Relaxed structures: LaZrBr2

Biaxial strain was applied to LaZrBr2 in the (0001) plane. Positive strain is tensile. The atoms and the rest of the lattice relaxed, so that the only stress is the imposed one.

LaZrBr2 (R3m), -1% biaxial strain in the (0001) plane, relaxed in PBE+D3(BJ) (VASP):
{"group": "R3m", "cell": {"a": 3.652, "c": 29.519}, "sites": [["Br", "3a", 0, 0, 0.3827], ["Br", "3a", 0, 0, 0.6109], ["La", "3a", 0, 0, 0.1234], ["Zr", "3a", 0, 0, 0.883]]}

LaZrBr2 (R3m), -0.5% biaxial strain in the (0001) plane, relaxed in PBE+D3(BJ) (VASP):
{"group": "R3m", "cell": {"a": 3.67, "c": 29.438}, "sites": [["Br", "3a", 0, 0, 0.3827], ["Br", "3a", 0, 0, 0.6109], ["La", "3a", 0, 0, 0.1234], ["Zr", "3a", 0, 0, 0.883]]}

LaZrBr2 (R3m), +0.5% biaxial strain in the (0001) plane, relaxed in PBE+D3(BJ) (VASP):
{"group": "R3m", "cell": {"a": 3.707, "c": 29.275}, "sites": [["Br", "3a", 0, 0, 0.3893], ["Br", "3a", 0, 0, 0.6171], ["La", "3a", 0, 0, 0.8767], ["Zr", "3a", 0, 0, 0.117]]}

LaZrBr2 (R3m), +1% biaxial strain in the (0001) plane, relaxed in PBE+D3(BJ) (VASP):
{"group": "R3m", "cell": {"a": 3.725, "c": 29.193}, "sites": [["Br", "3a", 0, 0, 0.3894], ["Br", "3a", 0, 0, 0.617], ["La", "3a", 0, 0, 0.8767], ["Zr", "3a", 0, 0, 0.117]]}

LaZrBr2 (R3m), +1% biaxial strain in the (0001) plane, other dimensions held, relaxed in PBE+D3(BJ) (VASP):
{"group": "R3m", "cell": {"a": 3.725, "c": 29.356}, "sites": [["Br", "3a", 0, 0, 0.3898], ["Br", "3a", 0, 0, 0.6165], ["La", "3a", 0, 0, 0.8765], ["Zr", "3a", 0, 0, 0.1172]]}
